Crystal record: NbPtSe2Te2 (P3m1)

NbPtSe2Te2 was built from TaPtSe2Te2 (P3m1; itself made from PtSe2 by substitution) by replacing Ta by Nb.

How was it computed?
rev-vdW-DF2: plane-wave DFT (VASP), gave the structure

Computing times, on virtual CPUs of a shared server
Method | k-points | One run
rev-vdW-DF2 (VASP) | 12×12×4 | 2.3 min on 6 CPUs
One run is the wall time to compute the 6-atom cell from scratch, at fixed geometry with those k-points, plus any analysis of its bands, orbitals and charges, which differs between methods.

The density of states is a broadened average over interpolated bands, and can be 20% or more from the value at the Fermi level itself.

Where are the atoms?
The crystal is trigonal (P3m1). Its primitive cell in POSCAR format:
NbPtSe2Te2
1.0
3.7402 0 0
-1.8701 3.2391 0
0 0 12.1961
Se Te Nb Pt
2 2 1 1
Direct
0.6667 0.3333 0.8688
0.3333 0.6667 0.6492
0.6667 0.3333 0.3732
0.3333 0.6667 0.1041
0 0 0.5242
0 0 0.9804

What does the calculation predict?
Property | rev-vdW-DF2
Formation energy (eV/atom) | −0.437
Volume per atom (Å³) | 24.63
Density of states at E_F (states/eV per atom) | 0.54

It has no band gap in rev-vdW-DF2.